Crystal record: Ta2Pt (I4/mcm)

Ta2Pt was built from Ta2Ni (I4/mcm) by replacing Ni by Pt.

VASP relaxed the cell in r2SCAN, with PBE PAW potentials (Ta_pv, Pt), a 450 eV cutoff, Gaussian smearing of 0.1 eV. That geometry also served for the hybrid HSE06 (VASP). A copy was also relaxed with PBEsol (GPAW) and the machine-learned potential PET-OMat-S.

Computing times, on virtual CPUs of a shared AMD EPYC server
Method | k-points | One run
r2SCAN (VASP) | 9×9×9 | not given
r2SCAN (GPAW) | 9×9×9 | 3.3 min on 8 CPUs
PBEsol (GPAW) | 9×9×9 | 1.7 min on 4 CPUs
rSCAN (VASP) | 9×9×9 | not given
HSE06 (VASP) | 8×8×8 | not given
HSEsol (VASP) | 8×8×8 | not given
PET-OMat-S | n/a | under 1 s on 1 CPU
One run is the wall time to compute the 6-atom cell from scratch, at fixed geometry with those k-points, plus any analysis of its bands, orbitals and charges, which differs between methods. HSE06 (VASP) takes its exact exchange from every second k-point along each axis. HSEsol (VASP) takes its exact exchange from every second k-point along each axis.

HSE06 tends to make a metal's bands too wide and its moments too large, so a GGA is often nearer to measurement. The density of states is a broadened average over interpolated bands, and can be 20% or more from the value at the Fermi level itself.

Tetragonal, I4/mcm (No. 140), with a = 6.396 Å, c = 5.164 Å
Pt 4a (0, 0, 1/4)
Ta 8h (0.346, 0.154, 0)

At 0 K, SOGGA in the program VASP finds no imaginary vibration at the zone centre.

Property | Method and value
Formation energy (eV/atom) | r2SCAN gives −0.471, PBEsol gives −0.416, PET-OMat-S gives −0.431
Volume per atom (Å³) | r2SCAN gives 17.61, PBEsol gives 17.32, PET-OMat-S gives 17.74
Bulk modulus (GPa) | PET-OMat-S gives 229
Density of states at E_F (states/eV per atom) | r2SCAN gives 0.63, HSE06 gives 0.46, PBEsol gives 0.72
Highest phonon at Γ (cm⁻¹) | PET-OMat-S gives 263

It has no band gap in r2SCAN, and the states at the Fermi level are mainly Ta d. It has none in HSE06 or HSEsol either. The force field EAM disagrees on the highest TO phonon at Γ, giving 189 cm⁻¹.